Relaxed structures: ZrTi3Nb2N6

The amount of C in ZrTi3Nb2N6 was varied, by putting it in place of one N atom (next to 6 Ti) in cells of 48, 24 and 12 atoms. In each cell the atoms and the lattice relaxed.

ZrTi3Nb2N6 (P4/mmm), relaxed in LDA (GPAW):
{"group": "P4/mmm", "cell": {"a": 3.048, "c": 12.833}, "sites": [["N", "1b", 0, 0, 0.5], ["N", "1c", 0.5, 0.5, 0], ["N", "2g", 0, 0, 0.1743], ["N", "2h", 0.5, 0.5, 0.3405], ["Nb", "2h", 0.5, 0.5, 0.1767], ["Ti", "1d", 0.5, 0.5, 0.5], ["Ti", "2g", 0, 0, 0.3386], ["Zr", "1a", 0, 0, 0]]}

ZrTi3Nb2N6 (P4/mmm), relaxed in SCAN (VASP):
{"group": "P4/mmm", "cell": {"a": 3.093, "c": 13.033}, "sites": [["N", "1b", 0, 0, 0.5], ["N", "1c", 0.5, 0.5, 0], ["N", "2g", 0, 0, 0.1742], ["N", "2h", 0.5, 0.5, 0.3423], ["Nb", "2h", 0.5, 0.5, 0.1792], ["Ti", "1d", 0.5, 0.5, 0.5], ["Ti", "2g", 0, 0, 0.3383], ["Zr", "1a", 0, 0, 0]]}

C substituting for N (next to 6 Ti) in ZrTi3Nb2N6 (P4/mmm), 4.17% C, relaxed in r2SCAN (VASP):
{"group": "I4/mmm", "cell": {"a": 6.197, "c": 26.105}, "sites": [["C", "2a", 0, 0, 0], ["N", "2b", 0, 0, 0.5], ["N", "4c", 0, 0.5, 0], ["N", "4e", 0, 0, 0.1632], ["N", "4e", 0, 0, 0.3379], ["N", "8f", 0.25, 0.25, 0.25], ["N", "8g", 0, 0.5, 0.1631], ["N", "16m", 0.2494, 0.2494, 0.4206], ["Nb", "16m", 0.2495, 0.2495, 0.339], ["Ti", "4e", 0, 0, 0.0801], ["Ti", "4e", 0, 0, 0.4197], ["Ti", "8g", 0, 0.5, 0.0814], ["Ti", "8h", 0.246, 0.246, 0], ["Zr", "4d", 0, 0.5, 0.25], ["Zr", "4e", 0, 0, 0.2507]]}

C substituting for N (next to 6 Ti) in ZrTi3Nb2N6 (P4/mmm), 4.17% C, relaxed in PBEsol (Quantum ESPRESSO):
{"group": "I4/mmm", "cell": {"a": 6.15, "c": 25.881}, "sites": [["C", "2a", 0, 0, 0], ["N", "2b", 0, 0, 0.5], ["N", "4c", 0, 0.5, 0], ["N", "4e", 0, 0, 0.163], ["N", "4e", 0, 0, 0.3379], ["N", "8f", 0.25, 0.25, 0.25], ["N", "8g", 0, 0.5, 0.1628], ["N", "16m", 0.2495, 0.2495, 0.4204], ["Nb", "16m", 0.2497, 0.2497, 0.3383], ["Ti", "4e", 0, 0, 0.0803], ["Ti", "4e", 0, 0, 0.4198], ["Ti", "8g", 0, 0.5, 0.0809], ["Ti", "8h", 0.2467, 0.2467, 0], ["Zr", "4d", 0, 0.5, 0.25], ["Zr", "4e", 0, 0, 0.2505]]}

C substituting for N (next to 6 Ti) in ZrTi3Nb2N6 (P4/mmm), 8.33% C, relaxed in r2SCAN (VASP):
{"group": "I4/mmm", "cell": {"a": 4.381, "c": 26.173}, "sites": [["C", "2a", 0, 0, 0], ["N", "2b", 0, 0, 0.5], ["N", "4d", 0, 0.5, 0.25], ["N", "4e", 0, 0, 0.1629], ["N", "4e", 0, 0, 0.3373], ["N", "8g", 0, 0.5, 0.0796], ["Nb", "8g", 0, 0.5, 0.161], ["Ti", "4c", 0, 0.5, 0], ["Ti", "4e", 0, 0, 0.08], ["Ti", "4e", 0, 0, 0.419], ["Zr", "4e", 0, 0, 0.2504]]}

C substituting for N (next to 6 Ti) in ZrTi3Nb2N6 (P4/mmm), 8.33% C, relaxed in PBEsol (Quantum ESPRESSO):
{"group": "I4/mmm", "cell": {"a": 4.347, "c": 25.953}, "sites": [["C", "2a", 0, 0, 0], ["N", "2b", 0, 0, 0.5], ["N", "4d", 0, 0.5, 0.25], ["N", "4e", 0, 0, 0.1629], ["N", "4e", 0, 0, 0.3375], ["N", "8g", 0, 0.5, 0.0798], ["Nb", "8g", 0, 0.5, 0.1615], ["Ti", "4c", 0, 0.5, 0], ["Ti", "4e", 0, 0, 0.0802], ["Ti", "4e", 0, 0, 0.4193], ["Zr", "4e", 0, 0, 0.2505]]}

C substituting for N (next to 6 Ti) in ZrTi3Nb2N6 (P4/mmm), 16.7% C, relaxed in r2SCAN (VASP):
12
Lattice="3.1023 0 0 0 3.1023 0 0 0 13.1043" pbc="T T T"
Zr 0 0 0
N 1.551 1.551 0
N 0 0 2.288
Nb 1.551 1.551 2.31
N 1.551 1.551 4.448
Ti 0 0 4.456
C 0 0 6.552
Ti 1.551 1.551 6.552
Ti 0 0 8.648
N 1.551 1.551 8.656
N 0 0 10.816
Nb 1.551 1.551 10.794

C substituting for N (next to 6 Ti) in ZrTi3Nb2N6 (P4/mmm), 16.7% C, relaxed in PBEsol (Quantum ESPRESSO):
12
Lattice="3.0777 0 0 0 3.0777 0 0 0 12.9976" pbc="T T T"
Zr 0 0 0
N 1.539 1.539 0
N 0 0 2.269
Nb 1.539 1.539 2.283
Ti 0 0 4.414
N 1.539 1.539 4.411
C 0 0 6.499
Ti 1.539 1.539 6.499
Ti 0 0 8.583
N 1.539 1.539 8.587
N 0 0 10.729
Nb 1.539 1.539 10.715

C substituting for N (next to 6 Ti) in ZrTi3Nb2N6 (P4/mmm), 16.7% C, relaxed in LDA (GPAW):
12
Lattice="3.0531 0 0 0 3.0531 0 0 0 12.8988" pbc="T T T"
Zr 0 0 0
N 1.527 1.527 0
N 0 0 2.246
Nb 1.527 1.527 2.26
Ti 0 0 4.377
N 1.527 1.527 4.37
C 0 0 6.449
Ti 1.527 1.527 6.449
Ti 0 0 8.522
N 1.527 1.527 8.529
Nb 1.527 1.527 10.638
N 0 0 10.653

C substituting for N (next to 6 Ti) in ZrTi3Nb2N6 (P4/mmm), 16.7% C, relaxed in SCAN (VASP):
12
Lattice="3.0983 0 0 0 3.0983 0 0 0 13.0842" pbc="T T T"
Zr 0 0 0
N 1.549 1.549 0
N 0 0 2.285
Nb 1.549 1.549 2.301
N 1.549 1.549 4.439
Ti 0 0 4.45
C 0 0 6.542
Ti 1.549 1.549 6.542
Ti 0 0 8.634
N 1.549 1.549 8.646
N 0 0 10.799
Nb 1.549 1.549 10.783
